Lu3AsSe3 (R3m)

This crystal was built from Tl3AsS3 (R3m) by replacing S by Se, then replacing Tl by Lu.

VASP relaxed the cell in r2SCAN, with PBE PAW potentials (As, Se, Lu), a 500 eV cutoff, Gaussian smearing of 0.1 eV. That geometry also served for the hybrid PBE0@PBE (GPAW). A copy was also relaxed with PBEsol (VASP).

Computing times, on virtual CPUs of a shared server
Method | k-points | One run
r2SCAN (VASP) | 7×7×7 | not given
r2SCAN (GPAW) | 7×7×7 | 3.9 min on 8 CPUs
PBEsol (VASP) | 7×7×7 | not given
rSCAN (GPAW) | 7×7×7 | 4.6 min on 8 CPUs
PBE0@PBE (GPAW) | 4×4×4 | 4.8 min on 4 CPUs
One run is the wall time to compute the 7-atom cell from scratch, at fixed geometry with those k-points, plus any analysis of its bands, orbitals and charges, which differs between methods.

An atom moved by 3.4 Å as the cell relaxed, so its bonds may not be those that it was built with. In r2SCAN, the conduction edge lies off the points of symmetry and was only roughly located, which at times puts the electron mass 10% or more off.

Band gap (eV): r2SCAN gives 0.97, PBE0@PBE gives 1.85, PBEsol gives 0.50
Formation energy (eV/atom): r2SCAN gives −1.702, PBEsol gives −1.480
Volume per atom (Å³): r2SCAN gives 23.88, PBEsol gives 22.75
Harmonic-mean electron mass (m_e): r2SCAN gives 0.546, PBEsol gives 0.450
Harmonic-mean hole mass (m_e): r2SCAN gives 0.47, PBEsol gives 0.44

In r2SCAN the gap is indirect; the valence edge is mainly Se p and As p; the conduction edge is mainly Lu d.

At 0 K, the machine-learned potential PET-OMat-S finds it unstable, with imaginary vibration in a supercell of 56 atoms (down to 33i cm⁻¹).

The crystal is trigonal (R3m). Its primitive cell in POSCAR format:
Lu3AsSe3
1.0
2.5613 4.3401 -2.5058
2.5613 0 5.0116
2.5613 -4.3401 -2.5058
Se As Lu
3 1 3
Direct
0.0479 0.4519 0.4519
0.4519 0.4519 0.0479
0.4519 0.0479 0.4519
0.9106 0.9106 0.9106
0.3925 0.8601 0.8601
0.8601 0.8601 0.3925
0.8601 0.3925 0.8601